Relaxed structures: Sr6Ag6Zn15Ga

A second Ga atom was put on Zn sites at different distances from the first, in Ga-doped Sr3Ag3Zn8. All runs used one cell of 28 atoms, in which the atoms and the lattice relaxed.

Sr6Ag6Zn15Ga (P1), relaxed in r2SCAN:
28
Lattice="2.2603 4.6807 -6.7831 2.2596 -4.7084 -6.8027 -9.0004 -0.0006 0.0132" pbc="T T T"
Zn 2.276 1.315 -11.257
Zn -2.24 -1.394 -11.242
Zn 2.269 -1.395 -11.242
Zn -2.246 1.32 -11.243
Sr -4.483 -0.011 -9.412
Sr 0.015 -0.028 -9.425
Zn -2.237 -2.082 -8.57
Zn 2.266 -2.079 -8.562
Zn -2.237 2.07 -8.574
Zn 2.266 2.067 -8.594
Sr -2.253 -4.701 -6.795
Ag -4.479 -2.045 -6.786
Ag 0.001 -2.038 -6.785
Ag -2.238 -0.012 -6.789
Ag 2.258 -0.001 -6.798
Ag -4.488 2.021 -6.782
Ag 0.007 2.011 -6.766
Zn -6.745 -2.086 -5.009
Zn -2.246 -2.09 -4.985
Zn -6.745 2.054 -4.995
Zn -2.245 2.054 -5.01
Sr 0.005 -0.013 -4.151
Sr -4.499 -0.012 -4.147
Zn -6.744 -1.377 -2.342
Ga -2.248 -1.346 -2.326
Zn -6.746 1.368 -2.336
Zn -2.245 1.365 -2.315
Sr -8.983 -0.008 0.004

Sr6Ag6Zn15Ga (P1), relaxed in PBEsol:
28
Lattice="2.2321 4.6485 -6.6979 2.2315 -4.6675 -6.7113 -8.8961 -0.0005 0.0104" pbc="T T T"
Zn -2.216 -1.372 -11.087
Zn 2.24 -1.372 -11.088
Zn -2.22 1.323 -11.081
Zn 2.244 1.316 -11.095
Sr -4.434 -0.011 -9.291
Sr 0.011 -0.024 -9.3
Zn 2.24 2.043 -8.465
Zn -2.215 -2.056 -8.444
Zn 2.236 -2.054 -8.441
Zn -2.218 2.045 -8.45
Sr -2.232 -4.663 -6.703
Ag -4.432 -2.013 -6.697
Ag 0.001 -2.007 -6.696
Ag -2.215 -0.007 -6.702
Ag 2.231 -0.001 -6.709
Ag -4.439 1.996 -6.7
Ag 0.006 1.989 -6.687
Zn -6.668 -2.054 -4.955
Zn -2.22 2.034 -4.958
Zn -2.22 -2.056 -4.943
Zn -6.667 2.035 -4.949
Sr -4.448 -0.006 -4.099
Sr 0.005 -0.006 -4.102
Zn -6.667 -1.363 -2.326
Ga -2.224 -1.339 -2.311
Zn -6.67 1.352 -2.316
Zn -2.221 1.352 -2.299
Sr -8.877 -0.004 0.006

Sr3Ag3Zn7Ga (P1), close pair, relaxed in r2SCAN:
28
Lattice="2.2443 4.6511 -6.7712 2.2478 -4.7577 -6.8444 -8.9759 0.0034 0.0028" pbc="T T T"
Sr -0.01 -0.105 -13.606
Zn -2.248 -1.476 -11.284
Zn 2.253 -1.479 -11.263
Zn -2.249 1.231 -11.281
Zn 2.253 1.243 -11.28
Sr 0.002 -0.071 -9.455
Sr -4.481 -0.052 -9.446
Ga -2.249 2.039 -8.653
Zn -2.246 -2.14 -8.602
Zn 2.252 -2.117 -8.582
Zn 2.253 2.037 -8.587
Ag -4.468 -2.077 -6.825
Ag -0.012 -2.074 -6.822
Ag 2.243 -0.052 -6.815
Ag -2.233 -0.026 -6.824
Ag -4.496 1.979 -6.772
Sr -6.717 4.652 -6.769
Ag 0.008 1.97 -6.75
Zn -6.729 -2.131 -5.041
Zn -2.244 -2.121 -5.047
Zn -6.732 2.01 -5.023
Zn -2.243 2.02 -5.002
Sr -0.002 -0.059 -4.15
Sr -4.486 -0.047 -4.158
Zn -6.736 -1.349 -2.328
Ga -2.238 -1.343 -2.319
Zn -6.74 1.372 -2.347
Zn -2.236 1.374 -2.32

Sr3Ag3Zn7Ga (P1), close pair, relaxed in PBEsol:
28
Lattice="2.2213 4.6179 -6.6878 2.2238 -4.7027 -6.7459 -8.8865 0.0025 0.0013" pbc="T T T"
Sr -0.013 -0.077 -13.42
Zn -2.225 -1.441 -11.127
Zn 2.228 -1.442 -11.113
Zn -2.226 1.241 -11.12
Zn 2.228 1.257 -11.114
Sr 0.003 -0.064 -9.33
Sr -4.441 -0.048 -9.325
Zn -2.224 -2.098 -8.474
Zn 2.227 -2.082 -8.46
Ga -2.233 2.01 -8.51
Zn 2.232 2.013 -8.463
Sr -6.644 -4.699 -6.743
Ag -4.43 -2.03 -6.728
Ag -0.008 -2.031 -6.723
Ag -2.214 -0.025 -6.733
Ag 2.221 -0.042 -6.723
Ag 0.005 1.948 -6.677
Ag -4.449 1.953 -6.694
Zn -6.662 -2.088 -4.972
Zn -2.224 -2.078 -4.981
Zn -6.665 1.996 -4.973
Zn -2.221 2.002 -4.956
Sr -4.444 -0.034 -4.101
Sr -0.001 -0.042 -4.101
Zn -6.675 -1.336 -2.313
Ga -2.212 -1.331 -2.303
Zn -6.673 1.355 -2.321
Zn -2.215 1.359 -2.299

Sr3Ag3Zn7Ga (P-1), middle pair, relaxed in r2SCAN:
{"group": "P-1", "cell": {"a": 8.52, "b": 8.603, "c": 9.003, "alpha": 74.87, "beta": 74.67, "gamma": 66.42}, "sites": [["Ag", "1e", 0.5, 0.5, 0], ["Ag", "1h", 0.5, 0.5, 0.5], ["Ag", "2i", 0.2841, 0.7148, 0.7482], ["Ag", "2i", 0.2868, 0.7164, 0.251], ["Ga", "2i", 0.0305, 0.3093, 0.6667], ["Sr", "1a", 0, 0, 0], ["Sr", "1b", 0, 0, 0.5], ["Sr", "2i", 0.3038, 0.3078, 0.847], ["Sr", "2i", 0.3057, 0.3056, 0.3473], ["Zn", "2i", 0.0282, 0.315, 0.1636], ["Zn", "2i", 0.1409, 0.5896, 0.567], ["Zn", "2i", 0.1451, 0.5912, 0.066], ["Zn", "2i", 0.3187, 0.0234, 0.6656], ["Zn", "2i", 0.3208, 0.0257, 0.163], ["Zn", "2i", 0.4115, 0.8503, 0.4343], ["Zn", "2i", 0.4115, 0.8482, 0.9352]]}

Sr3Ag3Zn7Ga (started in P-1), middle pair, relaxed in PBEsol:
28
Lattice="2.2271 4.62 -6.6896 2.2246 -4.6787 -6.7312 -8.9047 -0.0023 -0.0004" pbc="T T T"
Zn -2.236 -1.419 -11.122
Zn 2.229 -1.416 -11.099
Ga -2.238 1.257 -11.118
Zn 2.231 1.289 -11.097
Sr -4.453 -0.033 -9.316
Sr 0 -0.046 -9.319
Zn -2.228 -2.072 -8.464
Zn 2.226 -2.065 -8.452
Zn -2.227 2.025 -8.482
Zn 2.23 2.019 -8.459
Ag -4.44 -2.014 -6.732
Ag -0.015 -2.017 -6.709
Ag -2.227 -0.031 -6.711
Ag 2.226 -0.03 -6.71
Ag -4.438 1.956 -6.712
Ag -0.013 1.954 -6.689
Zn -6.683 -2.08 -4.961
Zn -6.678 2.004 -4.97
Zn -2.225 2.011 -4.958
Zn -2.226 -2.086 -4.939
Sr -4.454 -0.014 -4.101
Sr 0 -0.027 -4.105
Zn -6.684 -1.35 -2.324
Ga -2.215 -1.318 -2.304
Zn -6.682 1.355 -2.322
Zn -2.217 1.358 -2.299
Sr -4.452 -0.001 0
Sr 0 0 0

Sr3Ag3Zn7Ga (P1), far pair, relaxed in r2SCAN:
28
Lattice="2.2511 4.7201 -6.8099 2.2524 -4.6738 -6.7772 -9.0027 0.0013 0.0014" pbc="T T T"
Zn -2.251 -1.302 -11.279
Zn 2.257 -1.299 -11.269
Zn -2.269 1.39 -11.264
Zn 2.273 1.398 -11.251
Sr -4.494 0.015 -9.442
Sr -0.002 0.007 -9.436
Zn 2.253 -2.046 -8.556
Zn -2.254 2.105 -8.609
Zn 2.255 2.09 -8.577
Zn -2.252 -2.036 -8.54
Ag -4.484 -2 -6.778
Ag -0.014 -2 -6.774
Ag -6.745 0.028 -6.788
Ag -2.254 0.044 -6.778
Ag -4.505 2.049 -6.826
Ag 0.005 2.037 -6.795
Zn -2.248 -2.068 -4.984
Zn -6.749 -2.038 -5.018
Zn -6.753 2.104 -5.016
Ga -2.249 2.103 -4.976
Sr -4.5 0.021 -4.143
Sr -0.002 0.014 -4.15
Zn -6.754 -1.384 -2.356
Ga -2.25 -1.353 -2.314
Zn -6.752 1.372 -2.347
Zn -2.254 1.36 -2.329
Sr -8.994 0.002 -0.009
Sr -4.51 0.007 -0.009

Sr3Ag3Zn7Ga (P1), far pair, relaxed in PBEsol:
28
Lattice="2.2269 4.6739 -6.721 2.2281 -4.6356 -6.694 -8.905 0.0011 0.0017" pbc="T T T"
Zn -2.232 -1.299 -11.116
Zn 2.237 -1.296 -11.114
Zn -2.239 1.374 -11.107
Zn 2.244 1.38 -11.098
Sr -4.447 0.014 -9.319
Sr 0 0.005 -9.316
Zn -2.232 2.069 -8.477
Zn 2.234 2.059 -8.45
Zn -2.226 -2.013 -8.438
Zn 2.228 -2.022 -8.446
Sr -6.664 -4.63 -6.697
Sr -2.236 -4.624 -6.703
Ag -4.441 -1.97 -6.696
Ag -0.008 -1.971 -6.692
Ag -6.672 0.021 -6.701
Ag -2.23 0.031 -6.696
Ag -4.453 2.012 -6.73
Ag 0.003 2.003 -6.709
Zn -6.676 -2.014 -4.96
Zn -6.679 2.069 -4.966
Zn -2.224 -2.034 -4.944
Ga -2.225 2.061 -4.939
Sr -4.455 0.014 -4.089
Sr 0.002 0.011 -4.098
Zn -6.681 -1.367 -2.328
Ga -2.225 -1.344 -2.296
Zn -2.228 1.345 -2.305
Zn -6.68 1.358 -2.326
